Relaxed structures: Bi3Te4

Sheets with different numbers of (0001) layers were taken from layered Bi3Te4, stacked as in the bulk. Each sheet stands free in vacuum, and its atoms and in-plane lattice relaxed.

Bi3Te4 (R-3m), relaxed in r2SCAN+D3(BJ) (our DFT code):
{"group": "R-3m", "cell": {"a": 4.564, "c": 40.161}, "sites": [["Bi", "3a", 0, 0, 0], ["Bi", "6c", 0, 0, 0.4275], ["Te", "6c", 0, 0, 0.133], ["Te", "6c", 0, 0, 0.2895]]}

Bi3Te4 (R-3m), relaxed in rVV10 (our DFT code):
{"group": "R-3m", "cell": {"a": 4.655, "c": 40.318}, "sites": [["Bi", "3a", 0, 0, 0], ["Bi", "6c", 0, 0, 0.429], ["Te", "6c", 0, 0, 0.1352], ["Te", "6c", 0, 0, 0.2888]]}

Bi3Te4 (R-3m), relaxed in rev-vdW-DF2 (CP2K):
{"group": "R-3m", "cell": {"a": 4.644, "c": 40.318}, "sites": [["Bi", "3a", 0, 0, 0], ["Bi", "6c", 0, 0, 0.429], ["Te", "6c", 0, 0, 0.1354], ["Te", "6c", 0, 0, 0.2888]]}

A sheet of Bi3Te4 (R-3m), 1 layer, relaxed in r2SCAN+D3(BJ) (our DFT code):
7
Lattice="4.5402 0 0 -2.2701 3.932 0 0 0 23.9004" pbc="T T F"
Te 0 0 6.553
Bi 2.27 1.311 8.102
Te 0 2.621 10.178
Bi 0 0 11.95
Te 2.27 1.311 13.722
Bi 0 2.621 15.799
Te 0 0 17.348

A sheet of Bi3Te4 (R-3m), 1 layer, relaxed in rVV10 (our DFT code):
7
Lattice="4.6081 0 0 -2.304 3.9907 0 0 0 23.9004" pbc="T T F"
Te 0 0 6.42
Bi 2.304 1.33 7.994
Te 0 2.66 10.135
Bi 0 0 11.95
Te 2.304 1.33 13.766
Bi 0 2.66 15.907
Te 0 0 17.481

A sheet of Bi3Te4 (R-3m), 1 layer, relaxed in rev-vdW-DF2 (CP2K):
7
Lattice="4.5984 0 0 -2.2992 3.9823 0 0 0 23.9004" pbc="T T F"
Te 0 0 6.418
Bi 2.299 1.327 8.007
Te 0 2.655 10.138
Bi 0 0 11.95
Te 2.299 1.327 13.763
Bi 0 2.655 15.893
Te 0 0 17.482

A sheet of Bi3Te4 (R-3m), 2 layers, relaxed in r2SCAN+D3(BJ) (our DFT code):
14
Lattice="4.5559 0 0 -2.2779 3.9455 0 0 0 37.3374" pbc="T T F"
Te 0 0 6.625
Bi 2.278 1.315 8.173
Te 0 2.63 10.216
Bi 0 0 11.989
Te 2.278 1.315 13.743
Bi 0 2.63 15.784
Te 0 0 17.344
Te 2.278 1.315 19.994
Bi 0 2.63 21.554
Te 0 0 23.594
Bi 2.278 1.315 25.349
Te 0 2.63 27.122
Bi 0 0 29.164
Te 2.278 1.315 30.712

A sheet of Bi3Te4 (R-3m), 2 layers, relaxed in rVV10 (our DFT code):
14
Lattice="4.6351 0 0 -2.3176 4.0141 0 0 0 37.3374" pbc="T T F"
Te 0 0 6.457
Bi 2.318 1.338 8.024
Te 0 2.676 10.121
Bi 0 0 11.932
Te 2.318 1.338 13.723
Bi 0 2.676 15.815
Te 0 0 17.409
Te 2.318 1.338 19.929
Bi 0 2.676 21.523
Te 0 0 23.615
Bi 2.318 1.338 25.405
Te 0 2.676 27.217
Bi 0 0 29.313
Te 2.318 1.338 30.881

A sheet of Bi3Te4 (R-3m), 2 layers, relaxed in rev-vdW-DF2 (CP2K):
14
Lattice="4.6209 0 0 -2.3104 4.0018 0 0 0 37.3374" pbc="T T F"
Te 0 0 6.416
Bi 2.31 1.334 8.002
Te 0 2.668 10.094
Bi 0 0 11.909
Te 2.31 1.334 13.701
Bi 0 2.668 15.799
Te 0 0 17.404
Te 2.31 1.334 19.933
Bi 0 2.668 21.538
Te 0 0 23.636
Bi 2.31 1.334 25.428
Te 0 2.668 27.244
Bi 0 0 29.336
Te 2.31 1.334 30.922
